Relaxed structures: PbTiO3

In PbTiO3, every Ti atom was replaced by Zr, Sn or Hf. Each began in the structure of PbTiO3, and the atoms and the lattice relaxed within its symmetry.

PbHfO3 (Pm-3m), unstable to distortion according to a learned potential, relaxed in LDA (Quantum ESPRESSO):
{"group": "Pm-3m", "cell": {"a": 4.084}, "sites": [["Hf", "1b", 0.5, 0.5, 0.5], ["O", "3c", 0, 0.5, 0.5], ["Pb", "1a", 0, 0, 0]]}

PbHfO3 (Pm-3m), held on the lattice of PbTiO3, relaxed in r2SCAN (VASP):
{"group": "Pm-3m", "cell": {"a": 3.94}, "sites": [["Hf", "1b", 0.5, 0.5, 0.5], ["O", "3c", 0, 0.5, 0.5], ["Pb", "1a", 0, 0, 0]]}

PbHfO3 (Pm-3m), held on the lattice of PbTiO3, relaxed in LDA (Quantum ESPRESSO):
{"group": "Pm-3m", "cell": {"a": 3.886}, "sites": [["Hf", "1b", 0.5, 0.5, 0.5], ["O", "3c", 0, 0.5, 0.5], ["Pb", "1a", 0, 0, 0]]}
